Crystal record: Cd3SnSe3Te (Amm2)

Cd3SnSe3Te was derived from Pb3SnSe3Te (Amm2; itself made from PbSe by substitution) by replacing Pb by Cd.

VASP relaxed the cell in r2SCAN, with PBE PAW potentials (Se, Cd, Sn_d, Te), a 450 eV cutoff, Gaussian smearing of 0.1 eV. A copy was also relaxed with PBEsol (VASP) and the machine-learned potential MACE-MPA-0.

Computing times, on virtual CPUs of a shared Intel Xeon server
Method | k-points | One run
r2SCAN (VASP) | 8×5×5 | not given
r2SCAN (GPAW) | 8×5×5 | 1.9 min on 8 CPUs
PBEsol (VASP) | 8×5×5 | not given
r2SCAN+rVV10 (VASP) | 8×5×5 | not given
HSE06 (VASP) | 8×6×6 | not given
MACE-MPA-0 | n/a | under 1 s on 1 CPU
One run is the wall time to compute the 8-atom cell from scratch, at fixed geometry with those k-points, plus any analysis of its bands, orbitals and charges, which differs between methods. HSE06 (VASP) takes its exact exchange from every second k-point along each axis.

A machine-learned potential finds that this structure, once disturbed, distorts and gains at least 17 meV per atom. The density of states is a broadened average over interpolated bands, and can be 20% or more from the value at the Fermi level itself.

Property | Method and value
Formation energy (eV/atom) | r2SCAN gives −0.512, PBEsol gives −0.404, MACE-MPA-0 gives −0.423
Volume per atom (Å³) | r2SCAN gives 25.26, PBEsol gives 24.41, MACE-MPA-0 gives 26.01
Bulk modulus (GPa) | PBEsol gives 63
Density of states at E_F (states/eV per atom) | r2SCAN gives 0.14, PBEsol gives 0.17
Shear modulus (GPa) | PBEsol gives 28
Debye temperature from elasticity (K) | PBEsol gives 229

It has no band gap in r2SCAN. It has none in HSE06 either.

At 0 K, PBEsol finds no imaginary vibration at the zone centre, though MACE-MPA-0 finds it unstable, with imaginary vibration at the zone centre (down to 41i cm⁻¹).

The crystal is orthorhombic (Amm2). Its primitive cell in POSCAR format:
Cd3SnSe3Te
1.0
-4.171 0 0
0 -5.8338 4.152
0 5.8338 4.152
Se Sn Te Cd
3 1 1 3
Direct
0 0.7388 0.7388
0.5 0.7462 0.253
0.5 0.253 0.7462
0.5 0.9926 0.9926
0 0.2584 0.2584
0 0.5038 0.9937
0.5 0.5134 0.5134
0 0.9937 0.5038